Relaxed structures: In2Ga2Al2PN5

In In2Ga2Al2PN5, every P atom was replaced by As or Sb. Each began in the structure of In2Ga2Al2PN5, and the atoms and the lattice relaxed within its symmetry.

In2Ga2Al2AsN5 (C2), relaxed in PBEsol (VASP):
{"group": "C2", "cell": {"a": 6.803, "b": 28.612, "c": 4.819, "beta": 134.84}, "sites": [["Al", "4c", 0.2157, 0.1782, 0.4351], ["Al", "4c", 0.2497, 0.5007, 0.4895], ["As", "2a", 0, 0.6332, 0], ["As", "2b", 0, 0.8677, 0.5], ["Ga", "4c", 0.2184, 0.3218, 0.4948], ["Ga", "4c", 0.2363, 0.7484, 0.9877], ["In", "4c", 0.224, 0.0796, 0.0046], ["In", "4c", 0.2249, 0.4217, 0.9446], ["N", "2a", 0, 0.1376, 0], ["N", "2a", 0, 0.2833, 0], ["N", "2a", 0, 0.4672, 0], ["N", "2a", 0, 0.7857, 0], ["N", "2a", 0, 0.9692, 0], ["N", "2b", 0, 0.0341, 0.5], ["N", "2b", 0, 0.213, 0.5], ["N", "2b", 0, 0.3649, 0.5], ["N", "2b", 0, 0.5321, 0.5], ["N", "2b", 0, 0.7111, 0.5]]}

In2Ga2Al2SbN5 (C2), relaxed in PBEsol (VASP):
{"group": "C2", "cell": {"a": 6.903, "b": 29.153, "c": 4.89, "beta": 134.75}, "sites": [["Al", "4c", 0.207, 0.6812, 0.4191], ["Al", "4c", 0.2496, 0.0006, 0.4863], ["Ga", "4c", 0.21, 0.8192, 0.4931], ["Ga", "4c", 0.2328, 0.2485, 0.9846], ["In", "4c", 0.2142, 0.5765, 0.0062], ["In", "4c", 0.2151, 0.9246, 0.9234], ["N", "2a", 0, 0.2846, 0], ["N", "2a", 0, 0.471, 0], ["N", "2a", 0, 0.6402, 0], ["N", "2a", 0, 0.7813, 0], ["N", "2a", 0, 0.9683, 0], ["N", "2b", 0, 0.03, 0.5], ["N", "2b", 0, 0.2124, 0.5], ["N", "2b", 0, 0.5327, 0.5], ["N", "2b", 0, 0.7149, 0.5], ["N", "2b", 0, 0.8628, 0.5], ["Sb", "2a", 0, 0.1322, 0], ["Sb", "2b", 0, 0.3686, 0.5]]}
